Relaxed structures: BiVO4

In BiVO4, every Bi atom was replaced by As or Sb. Each began in the structure of BiVO4, and the atoms and the lattice relaxed within its symmetry.

BiVO4 (I41/a), relaxed in SCAN (VASP):
{"group": "I4_1/a", "origin": 2, "cell": {"a": 5.12, "c": 11.601}, "sites": [["Bi", "4b", 0, 0.25, 0.625], ["O", "16f", 0.1403, 0.0012, 0.2042], ["V", "4a", 0, 0.25, 0.125]]}

AsVO4 (I41/a), unstable to distortion according to a learned potential, relaxed in PBEsol (GPAW):
{"group": "I4_1/a", "origin": 2, "cell": {"a": 4.864, "c": 10.703}, "sites": [["As", "4b", 0, 0.25, 0.625], ["O", "16f", 0.1647, 0.4898, 0.7925], ["V", "4a", 0, 0.25, 0.125]]}

AsVO4 (I41/a), unstable to distortion according to a learned potential, relaxed in SCAN (VASP):
{"group": "I4_1/a", "origin": 2, "cell": {"a": 4.866, "c": 10.803}, "sites": [["As", "4b", 0, 0.25, 0.625], ["O", "16f", 0.1667, 0.4908, 0.7937], ["V", "4a", 0, 0.25, 0.125]]}

SbVO4 (I41/a), unstable to distortion according to a learned potential, relaxed in r2SCAN (VASP):
{"group": "I4_1/a", "origin": 2, "cell": {"a": 5.044, "c": 11.251}, "sites": [["O", "16f", 0.1491, 0.0033, 0.7946], ["Sb", "4b", 0, 0.25, 0.625], ["V", "4a", 0, 0.25, 0.125]]}

SbVO4 (I41/a), unstable to distortion according to a learned potential, relaxed in PBEsol (GPAW):
{"group": "I4_1/a", "origin": 2, "cell": {"a": 5.032, "c": 11.219}, "sites": [["O", "16f", 0.1492, 0.4965, 0.7942], ["Sb", "4b", 0, 0.25, 0.625], ["V", "4a", 0, 0.25, 0.125]]}

SbVO4 (I41/a), unstable to distortion according to a learned potential, relaxed in SCAN (VASP):
{"group": "I4_1/a", "origin": 2, "cell": {"a": 5.036, "c": 11.251}, "sites": [["O", "16f", 0.1493, 0.497, 0.2945], ["Sb", "4a", 0, 0.25, 0.125], ["V", "4b", 0, 0.25, 0.625]]}
